Trigonal K3H2Br from first principles

K3H2Br was built from Cs3H2F (P-3m1) by replacing Cs by K, then replacing F by Br.

How was it computed?
r2SCAN: meta-GGA DFT (our DFT code), gave the structure
HSE06: hybrid DFT (VASP), at the r2SCAN geometry
PBEsol: plane-wave DFT (VASP), relaxed for itself
SevenNet-0: machine-learned potential, relaxed for itself

Computing times, on virtual CPUs of a shared AMD EPYC server
Method | k-points | One run
r2SCAN (our DFT code) | 7×7×3 | 19 s on 1 CPU
PBEsol (VASP) | 7×7×3 | not given
TASK (VASP) | 7×7×3 | not given
rSCAN (VASP) | 7×7×3 | not given
r2SCAN0 (VASP) | 4×4×2 | not given
HSE06 (VASP) | 4×4×2 | not given
HSE06+BSE (VASP) | 9×9×3 | not given
SevenNet-0 | n/a | under 1 s on 1 CPU
One run is the wall time to compute the 6-atom cell from scratch, at fixed geometry with those k-points, plus any analysis of its bands, orbitals and charges, which differs between methods. The time of a method with +BSE in its name includes its semilocal bands and screening, but not the run whose gap it borrows.

The formation energy's elemental references include the Br2 molecule.

Where are the atoms?
data_K3H2Br
_symmetry_space_group_name_H-M 'P-3m1'
_symmetry_Int_Tables_number 164
_cell_length_a 4.254
_cell_length_b 4.254
_cell_length_c 10.482
_cell_angle_alpha 90
_cell_angle_beta 90
_cell_angle_gamma 120
loop_
_atom_site_label
_atom_site_fract_x
_atom_site_fract_y
_atom_site_fract_z
H1 0.6667 0.3333 0.1505
Br1 0 0 0.5
K1 0 0 0
K2 0.3333 0.6667 0.3016

What is known of its stability?
At 0 K, r2SCAN finds no imaginary vibration at the zone centre.

What does the calculation predict?
Band gap (eV): r2SCAN gives 4.15, HSE06 gives 4.73, PBEsol gives 3.53
Formation energy (eV/atom): r2SCAN gives −0.858, PBEsol gives −0.736, SevenNet-0 gives −0.719
Volume per atom (Å³): r2SCAN gives 27.38, PBEsol gives 26.58, SevenNet-0 gives 28.07
Mean static permittivity: r2SCAN gives 6.7, PBEsol gives 7.4
Bulk modulus (GPa): PBEsol gives 14, SevenNet-0 gives 15
Harmonic-mean electron mass (m_e): r2SCAN gives 0.495, PBEsol gives 0.471

In r2SCAN the gap is indirect; the valence edge is mainly H s; the conduction edge is mainly K s. TASK in the program VASP disagrees on the band gap, giving 6.58 eV. Excitons were added by the Bethe-Salpeter equation (HSE06+BSE, in VASP), on PBEsol bands moved rigidly to the gap of HSE06. In tests, such excitons' binding energies lay up to 35% above those of published calculations. The ions are held still. In a polar crystal their screening weakens the real binding, at times severalfold if it is well under 1 eV. The equation's k-mesh and limited bands can put its refractive index 5% off, or 10% near the absorption edge. HSE06's gap is often 1 to 3 eV too narrow in a wide-gap crystal, and about 1 eV in a thin film, which puts the excitons too low by as much, and an index up to 15% too high. In HSE06+BSE, the lowest direct exciton's binding energy is 1.15 eV, the lowest bright exciton's energy is 3.68 eV and the mean refractive index at 589 nm is 1.93. The binding energy counts from the smallest direct gap, and that exciton is bright.